Relaxed structures: RuZrNbN2

A uniaxial stress strained RuZrNbN2 along [0001]. Positive strain is tensile. The atoms and the rest of the lattice relaxed, so that the only stress is the imposed one.

RuZrNbN2 (R3m), -1% uniaxial strain along [0001], relaxed in r2SCAN (VASP):
{"group": "R3m", "cell": {"a": 3.142, "c": 21.763}, "sites": [["N", "3a", 0, 0, 0.3915], ["N", "3a", 0, 0, 0.6011], ["Nb", "3a", 0, 0, 0.7828], ["Ru", "3a", 0, 0, 0.2269], ["Zr", "3a", 0, 0, 0.9976]]}

RuZrNbN2 (R3m), -1% uniaxial strain along [0001], relaxed in PBEsol (Quantum ESPRESSO):
{"group": "R3m", "cell": {"a": 3.119, "c": 21.544}, "sites": [["N", "3a", 0, 0, 0.4], ["N", "3a", 0, 0, 0.6075], ["Nb", "3a", 0, 0, 0.2171], ["Ru", "3a", 0, 0, 0.7732], ["Zr", "3a", 0, 0, 0.0022]]}

RuZrNbN2 (R3m), -2% uniaxial strain along [0001], relaxed in r2SCAN (VASP):
{"group": "R3m", "cell": {"a": 3.15, "c": 21.543}, "sites": [["N", "3a", 0, 0, 0.3917], ["N", "3a", 0, 0, 0.601], ["Nb", "3a", 0, 0, 0.7829], ["Ru", "3a", 0, 0, 0.2267], ["Zr", "3a", 0, 0, 0.9976]]}

RuZrNbN2 (R3m), -2% uniaxial strain along [0001], relaxed in PBEsol (Quantum ESPRESSO):
{"group": "R3m", "cell": {"a": 3.128, "c": 21.327}, "sites": [["N", "3a", 0, 0, 0.3927], ["N", "3a", 0, 0, 0.5999], ["Nb", "3a", 0, 0, 0.783], ["Ru", "3a", 0, 0, 0.2266], ["Zr", "3a", 0, 0, 0.9978]]}

RuZrNbN2 (R3m), -3% uniaxial strain along [0001], relaxed in r2SCAN (VASP):
{"group": "R3m", "cell": {"a": 3.159, "c": 21.323}, "sites": [["N", "3a", 0, 0, 0.3991], ["N", "3a", 0, 0, 0.6081], ["Nb", "3a", 0, 0, 0.217], ["Ru", "3a", 0, 0, 0.7734], ["Zr", "3a", 0, 0, 0.0024]]}

RuZrNbN2 (R3m), -3% uniaxial strain along [0001], relaxed in PBEsol (Quantum ESPRESSO):
{"group": "R3m", "cell": {"a": 3.138, "c": 21.109}, "sites": [["N", "3a", 0, 0, 0.3928], ["N", "3a", 0, 0, 0.5997], ["Nb", "3a", 0, 0, 0.7831], ["Ru", "3a", 0, 0, 0.2265], ["Zr", "3a", 0, 0, 0.9979]]}

RuZrNbN2 (R3m), -3% uniaxial strain along [0001], other dimensions held, relaxed in r2SCAN (VASP):
{"group": "R3m", "cell": {"a": 3.134, "c": 21.323}, "sites": [["N", "3a", 0, 0, 0.392], ["N", "3a", 0, 0, 0.6009], ["Nb", "3a", 0, 0, 0.7832], ["Ru", "3a", 0, 0, 0.2262], ["Zr", "3a", 0, 0, 0.9977]]}

RuZrNbN2 (R3m), -3% uniaxial strain along [0001], other dimensions held, relaxed in PBEsol (Quantum ESPRESSO):
{"group": "R3m", "cell": {"a": 3.111, "c": 21.109}, "sites": [["N", "3a", 0, 0, 0.3929], ["N", "3a", 0, 0, 0.5998], ["Nb", "3a", 0, 0, 0.7833], ["Ru", "3a", 0, 0, 0.2261], ["Zr", "3a", 0, 0, 0.9979]]}
